Crystal record: HfGeSiN4 (Cc)

This crystal was built from SnGeSiN4 (Cc; itself made from Si3N4 by substitution) by replacing Sn by Hf.

PBEsol: plane-wave DFT (VASP), gave the structure
HSE06@PBE: hybrid DFT (GPAW), at the PBEsol geometry
PET-OMAD-S: machine-learned potential, relaxed for itself

Computing times, on virtual CPUs of a shared Intel Xeon server
Method | k-points | One run
PBEsol (VASP) | 5×5×5 | not given
r2SCAN (VASP) | 5×5×5 | not given
HSE06@PBE (GPAW) | 3×3×3 | 3.6 min on 4 CPUs
PET-OMAD-S | n/a | under 1 s on 1 CPU
One run is the wall time to compute the 14-atom cell from scratch, at fixed geometry with those k-points, plus any analysis of its bands, orbitals and charges, which differs between methods.

The crystal is monoclinic (Cc). Its primitive cell in fractional coordinates:
a, b, c = 6.182, 6.182, 5.709 Å; α, β, γ = 111.08°, 111.08°, 110.15°
N 0.0022 0.9306 0.9582
N 0.9306 0.0022 0.4582
N 0.6228 0.1752 0.154
N 0.4724 0.5018 0.4698
N 0.1752 0.6228 0.654
N 0.5018 0.4724 0.9698
N 0.9795 0.4276 0.0101
N 0.4276 0.9795 0.5101
Si 0.6199 0.2545 0.8883
Si 0.2545 0.6199 0.3883
Ge 0.1231 0.3573 0.7546
Ge 0.3573 0.1231 0.2546
Hf 0.8469 0.6861 0.5149
Hf 0.6861 0.8469 0.0149

Property | Method and value
Band gap (eV) | PBEsol gives 1.44, HSE06@PBE gives 2.77
Formation energy (eV/atom) | PBEsol gives −0.890, PET-OMAD-S gives −0.875
Volume per atom (Å³) | PBEsol gives 11.39, PET-OMAD-S gives 11.40
Mean static permittivity | PBEsol gives 14.9
Bulk modulus (GPa) | PET-OMAD-S gives 178
Long-wavelength refractive index | PBEsol gives 2.58

In PBEsol the gap is direct; the valence edge is mainly N p; the conduction edge is mainly N s, Hf d and Ge s. In GPAW, PBEsol gives a formation energy of −0.805 eV/atom.

At 0 K, PBEsol finds no imaginary vibration at the zone centre.